Relaxed structures: Ta5Mo2

Films of Ta5Mo2 were cut with (001) or (101) faces. Each has the bulk's composition, and bare surfaces. Indices refer to the conventional cell of the ordered crystal (I4/mmm). On the cubic axes of the simpler crystal in which Mo and Ta aren't told apart, (001) is of the type {100} and (101) is of the type {710}. The in-plane lattice was held at the bulk's, and all atoms relaxed.

Ta5Mo2 (I4/mmm), relaxed in PBEsol:
{"group": "I4/mmm", "cell": {"a": 3.222, "c": 22.754}, "sites": [["Mo", "4e", 0, 0, 0.4296], ["Ta", "2a", 0, 0, 0], ["Ta", "4e", 0, 0, 0.1385], ["Ta", "4e", 0, 0, 0.2866]]}

The (001) surface of Ta5Mo2 (I4/mmm), 11.4 Å film, relaxed in r2SCAN:
7
Lattice="3.24 0 0 0 3.24 0 0 0 22.7302" pbc="T T F"
Ta 0 0 6.553
Ta 1.62 1.62 8.171
Mo 0 0 9.737
Ta 1.62 1.62 11.365
Mo 0 0 12.994
Ta 1.62 1.62 14.559
Ta 0 0 16.177

The (001) surface of Ta5Mo2 (I4/mmm), 11.4 Å film, relaxed in PBEsol:
7
Lattice="3.2222 0 0 0 3.2222 0 0 0 22.7302" pbc="T T F"
Ta 0 0 6.594
Ta 1.611 1.611 8.194
Mo 0 0 9.754
Ta 1.611 1.611 11.365
Mo 0 0 12.976
Ta 1.611 1.611 14.536
Ta 0 0 16.136

The (101) surface of Ta5Mo2 (I4/mmm), 9.6 Å film, relaxed in r2SCAN:
21
Lattice="3.24 0 0 -1.62 11.606 0 0 0 22.1154" pbc="T T F"
Mo 1.62 1.617 6.709
Ta 1.62 4.384 6.982
Ta 1.62 8.048 7.537
Ta 1.62 11.294 7.876
Ta 0 2.712 8.47
Ta 0 6.04 8.608
Mo 0 9.372 9.107
Mo 1.62 0.919 9.758
Ta 1.62 4.242 10.145
Ta 1.62 7.528 10.503
Ta 1.62 10.7 11.058
Ta 0 2.265 11.613
Ta 0 5.551 11.97
Mo 0 8.874 12.358
Mo 1.62 0.421 13.008
Ta 1.62 3.753 13.507
Ta 1.62 7.081 13.645
Ta 1.62 10.105 14.239
Ta 0 1.745 14.578
Ta 0 5.409 15.134
Mo 0 8.177 15.407

The (101) surface of Ta5Mo2 (I4/mmm), 9.6 Å film, relaxed in PBEsol:
21
Lattice="3.2222 0 0 -1.6111 11.4902 0 0 0 22.1154" pbc="T T F"
Mo 1.611 1.579 6.742
Ta 1.611 4.381 7.003
Ta 1.611 7.973 7.554
Ta 1.611 11.171 7.88
Ta 0 2.698 8.473
Ta 0 5.99 8.635
Mo 0 9.282 9.135
Mo 1.611 0.915 9.754
Ta 1.611 4.2 10.142
Ta 1.611 7.449 10.509
Ta 1.611 10.593 11.058
Ta 0 2.247 11.606
Ta 0 5.495 11.973
Mo 0 8.781 12.361
Mo 1.611 0.414 12.98
Ta 1.611 3.706 13.481
Ta 1.611 6.998 13.643
Ta 1.611 10.014 14.236
Ta 0 1.723 14.561
Ta 0 5.315 15.112
Mo 0 8.117 15.373
